Relaxed structures: MnAl6

In MnAl6, one Mn atom in 6 was replaced by Ge, Pd or Pt. All runs used one cell of 42 atoms, in which the atoms and the lattice relaxed.

Ge substituting for Mn in MnAl6 (Cmcm), 1 in 6, relaxed in r2SCAN:
{"group": "Amm2", "cell": {"a": 8.697, "b": 7.501, "c": 19.624}, "sites": [["Al", "4c", 0.1483, 0, 0.2138], ["Al", "4c", 0.1536, 0, 0.547], ["Al", "4c", 0.1581, 0, 0.8828], ["Al", "4c", 0.346, 0, 0.7826], ["Al", "4c", 0.3465, 0, 0.4489], ["Al", "4c", 0.3515, 0, 0.1182], ["Al", "4d", 0, 0.1772, 0.0906], ["Al", "4d", 0, 0.1848, 0.4284], ["Al", "4d", 0, 0.1917, 0.7784], ["Al", "4e", 0.5, 0.1804, 0.2379], ["Al", "4e", 0.5, 0.1809, 0.5668], ["Al", "4e", 0.5, 0.1812, 0.9029], ["Al", "8f", 0.249, 0.1763, 0.9994], ["Al", "8f", 0.2544, 0.1735, 0.3332], ["Al", "8f", 0.2588, 0.1817, 0.6646], ["Ge", "2a", 0, 0, 0.672], ["Mn", "2a", 0, 0, 0.3201], ["Mn", "2a", 0, 0, 0.9847], ["Mn", "2b", 0.5, 0, 0.0143], ["Mn", "2b", 0.5, 0, 0.3461], ["Mn", "2b", 0.5, 0, 0.6778]]}

Ge substituting for Mn in MnAl6 (Cmcm), 1 in 6, relaxed in PBEsol:
{"group": "Amm2", "cell": {"a": 8.711, "b": 7.51, "c": 19.687}, "sites": [["Al", "4c", 0.1485, 0, 0.8817], ["Al", "4c", 0.1535, 0, 0.5509], ["Al", "4c", 0.1542, 0, 0.2174], ["Al", "4c", 0.3423, 0, 0.1174], ["Al", "4c", 0.3468, 0, 0.4529], ["Al", "4c", 0.3519, 0, 0.7864], ["Al", "4d", 0, 0.18, 0.7617], ["Al", "4d", 0, 0.1808, 0.4328], ["Al", "4d", 0, 0.1808, 0.0967], ["Al", "4e", 0.5, 0.177, 0.9097], ["Al", "4e", 0.5, 0.1843, 0.572], ["Al", "4e", 0.5, 0.192, 0.2221], ["Al", "8f", 0.241, 0.1818, 0.3353], ["Al", "8f", 0.2454, 0.1732, 0.6669], ["Al", "8f", 0.2509, 0.1761, 0.0007], ["Ge", "2b", 0.5, 0, 0.328], ["Mn", "2a", 0, 0, 0.3219], ["Mn", "2a", 0, 0, 0.6534], ["Mn", "2a", 0, 0, 0.9855], ["Mn", "2b", 0.5, 0, 0.0158], ["Mn", "2b", 0.5, 0, 0.6802]]}

Ge substituting for Mn in MnAl6 (Cmcm), 1 in 6, relaxed in HSE06:
{"group": "Amm2", "cell": {"a": 8.677, "b": 7.506, "c": 19.752}, "sites": [["Al", "4c", 0.1481, 0, 0.2135], ["Al", "4c", 0.1529, 0, 0.5464], ["Al", "4c", 0.1573, 0, 0.8824], ["Al", "4c", 0.3457, 0, 0.7824], ["Al", "4c", 0.3463, 0, 0.4489], ["Al", "4c", 0.3516, 0, 0.1185], ["Al", "4d", 0, 0.1777, 0.0883], ["Al", "4d", 0, 0.1846, 0.427], ["Al", "4d", 0, 0.1935, 0.7791], ["Al", "4e", 0.5, 0.1799, 0.2391], ["Al", "4e", 0.5, 0.1809, 0.9041], ["Al", "4e", 0.5, 0.1815, 0.5675], ["Al", "8f", 0.2488, 0.1758, 0.999], ["Al", "8f", 0.2554, 0.1726, 0.333], ["Al", "8f", 0.2589, 0.1801, 0.6645], ["Ge", "2a", 0, 0, 0.6751], ["Mn", "2a", 0, 0, 0.3187], ["Mn", "2a", 0, 0, 0.9838], ["Mn", "2b", 0.5, 0, 0.0159], ["Mn", "2b", 0.5, 0, 0.3476], ["Mn", "2b", 0.5, 0, 0.6787]]}

Pd substituting for Mn in MnAl6 (Cmcm), 1 in 6, relaxed in r2SCAN:
{"group": "Amm2", "cell": {"a": 8.781, "b": 7.467, "c": 19.324}, "sites": [["Al", "4c", 0.1489, 0, 0.8819], ["Al", "4c", 0.149, 0, 0.5497], ["Al", "4c", 0.1507, 0, 0.2149], ["Al", "4c", 0.3457, 0, 0.4546], ["Al", "4c", 0.3472, 0, 0.1181], ["Al", "4c", 0.3508, 0, 0.7853], ["Al", "4d", 0, 0.1819, 0.0964], ["Al", "4d", 0, 0.1822, 0.7621], ["Al", "4d", 0, 0.1824, 0.431], ["Al", "4e", 0.5, 0.1768, 0.9059], ["Al", "4e", 0.5, 0.1841, 0.5707], ["Al", "4e", 0.5, 0.1879, 0.2307], ["Al", "8f", 0.2425, 0.1793, 0.3337], ["Al", "8f", 0.2492, 0.1741, 0.6663], ["Al", "8f", 0.2503, 0.175, 0.9999], ["Mn", "2a", 0, 0, 0.3204], ["Mn", "2a", 0, 0, 0.6545], ["Mn", "2a", 0, 0, 0.9866], ["Mn", "2b", 0.5, 0, 0.0141], ["Mn", "2b", 0.5, 0, 0.6794], ["Pd", "2b", 0.5, 0, 0.3431]]}

Pd substituting for Mn in MnAl6 (Cmcm), 1 in 6, relaxed in PBEsol:
{"group": "Amm2", "cell": {"a": 8.796, "b": 7.47, "c": 19.366}, "sites": [["Al", "4c", 0.149, 0, 0.2144], ["Al", "4c", 0.1527, 0, 0.8818], ["Al", "4c", 0.1541, 0, 0.5453], ["Al", "4c", 0.3493, 0, 0.7853], ["Al", "4c", 0.3511, 0, 0.4504], ["Al", "4c", 0.3512, 0, 0.1183], ["Al", "4d", 0, 0.1766, 0.0939], ["Al", "4d", 0, 0.1837, 0.429], ["Al", "4d", 0, 0.1875, 0.7689], ["Al", "4e", 0.5, 0.1816, 0.904], ["Al", "4e", 0.5, 0.1817, 0.2383], ["Al", "4e", 0.5, 0.182, 0.5693], ["Al", "8f", 0.2497, 0.1749, 0.0001], ["Al", "8f", 0.2508, 0.1739, 0.3337], ["Al", "8f", 0.2575, 0.1791, 0.6664], ["Mn", "2a", 0, 0, 0.3202], ["Mn", "2a", 0, 0, 0.9855], ["Mn", "2b", 0.5, 0, 0.0137], ["Mn", "2b", 0.5, 0, 0.3459], ["Mn", "2b", 0.5, 0, 0.6799], ["Pd", "2a", 0, 0, 0.6566]]}

Pd substituting for Mn in MnAl6 (Cmcm), 1 in 6, relaxed in HSE06:
{"group": "Amm2", "cell": {"a": 8.782, "b": 7.469, "c": 19.356}, "sites": [["Al", "4c", 0.1484, 0, 0.2143], ["Al", "4c", 0.1524, 0, 0.8817], ["Al", "4c", 0.1541, 0, 0.5448], ["Al", "4c", 0.3495, 0, 0.7852], ["Al", "4c", 0.3515, 0, 0.4502], ["Al", "4c", 0.3518, 0, 0.1184], ["Al", "4d", 0, 0.1762, 0.0927], ["Al", "4d", 0, 0.1843, 0.428], ["Al", "4d", 0, 0.1887, 0.7685], ["Al", "4e", 0.5, 0.1817, 0.9048], ["Al", "4e", 0.5, 0.1821, 0.2393], ["Al", "4e", 0.5, 0.1827, 0.5701], ["Al", "8f", 0.2496, 0.1744, 0.0001], ["Al", "8f", 0.251, 0.1734, 0.3336], ["Al", "8f", 0.2581, 0.1786, 0.6666], ["Mn", "2a", 0, 0, 0.3196], ["Mn", "2a", 0, 0, 0.9848], ["Mn", "2b", 0.5, 0, 0.0146], ["Mn", "2b", 0.5, 0, 0.3465], ["Mn", "2b", 0.5, 0, 0.6806], ["Pd", "2a", 0, 0, 0.6563]]}

Pt substituting for Mn in MnAl6 (Cmcm), 1 in 6, relaxed in r2SCAN:
{"group": "Amm2", "cell": {"a": 8.787, "b": 7.462, "c": 19.319}, "sites": [["Al", "4c", 0.1486, 0, 0.5498], ["Al", "4c", 0.1492, 0, 0.8822], ["Al", "4c", 0.1499, 0, 0.2145], ["Al", "4c", 0.3455, 0, 0.4551], ["Al", "4c", 0.3475, 0, 0.1181], ["Al", "4c", 0.3502, 0, 0.7852], ["Al", "4d", 0, 0.182, 0.762], ["Al", "4d", 0, 0.1821, 0.0963], ["Al", "4d", 0, 0.1823, 0.4311], ["Al", "4e", 0.5, 0.1765, 0.9058], ["Al", "4e", 0.5, 0.1838, 0.5706], ["Al", "4e", 0.5, 0.1874, 0.2305], ["Al", "8f", 0.2421, 0.1792, 0.3337], ["Al", "8f", 0.2492, 0.1742, 0.6663], ["Al", "8f", 0.2502, 0.1751, 0.9998], ["Mn", "2a", 0, 0, 0.3203], ["Mn", "2a", 0, 0, 0.6546], ["Mn", "2a", 0, 0, 0.9867], ["Mn", "2b", 0.5, 0, 0.0141], ["Mn", "2b", 0.5, 0, 0.6796], ["Pt", "2b", 0.5, 0, 0.3434]]}

Pt substituting for Mn in MnAl6 (Cmcm), 1 in 6, relaxed in PBEsol:
{"group": "Amm2", "cell": {"a": 8.802, "b": 7.466, "c": 19.362}, "sites": [["Al", "4c", 0.1496, 0, 0.2144], ["Al", "4c", 0.1525, 0, 0.8818], ["Al", "4c", 0.1542, 0, 0.5448], ["Al", "4c", 0.3498, 0, 0.7856], ["Al", "4c", 0.3509, 0, 0.118], ["Al", "4c", 0.3514, 0, 0.4503], ["Al", "4d", 0, 0.1762, 0.094], ["Al", "4d", 0, 0.1834, 0.4291], ["Al", "4d", 0, 0.1871, 0.7692], ["Al", "4e", 0.5, 0.1815, 0.2384], ["Al", "4e", 0.5, 0.1817, 0.9041], ["Al", "4e", 0.5, 0.1818, 0.5692], ["Al", "8f", 0.2498, 0.175, 0.0002], ["Al", "8f", 0.2508, 0.174, 0.3336], ["Al", "8f", 0.2581, 0.179, 0.6664], ["Mn", "2a", 0, 0, 0.3199], ["Mn", "2a", 0, 0, 0.9856], ["Mn", "2b", 0.5, 0, 0.0136], ["Mn", "2b", 0.5, 0, 0.3458], ["Mn", "2b", 0.5, 0, 0.68], ["Pt", "2a", 0, 0, 0.6564]]}

Pt substituting for Mn in MnAl6 (Cmcm), 1 in 6, relaxed in HSE06:
{"group": "Amm2", "cell": {"a": 8.789, "b": 7.463, "c": 19.347}, "sites": [["Al", "4c", 0.1481, 0, 0.5499], ["Al", "4c", 0.1485, 0, 0.882], ["Al", "4c", 0.1499, 0, 0.2144], ["Al", "4c", 0.3458, 0, 0.4556], ["Al", "4c", 0.3479, 0, 0.1182], ["Al", "4c", 0.351, 0, 0.7856], ["Al", "4d", 0, 0.1819, 0.7606], ["Al", "4d", 0, 0.182, 0.0951], ["Al", "4d", 0, 0.1825, 0.43], ["Al", "4e", 0.5, 0.176, 0.9071], ["Al", "4e", 0.5, 0.1839, 0.5719], ["Al", "4e", 0.5, 0.1881, 0.2312], ["Al", "8f", 0.2413, 0.1783, 0.3335], ["Al", "8f", 0.249, 0.1735, 0.6664], ["Al", "8f", 0.2503, 0.1746, 0.9997], ["Mn", "2a", 0, 0, 0.3193], ["Mn", "2a", 0, 0, 0.6536], ["Mn", "2a", 0, 0, 0.9856], ["Mn", "2b", 0.5, 0, 0.015], ["Mn", "2b", 0.5, 0, 0.6807], ["Pt", "2b", 0.5, 0, 0.3441]]}
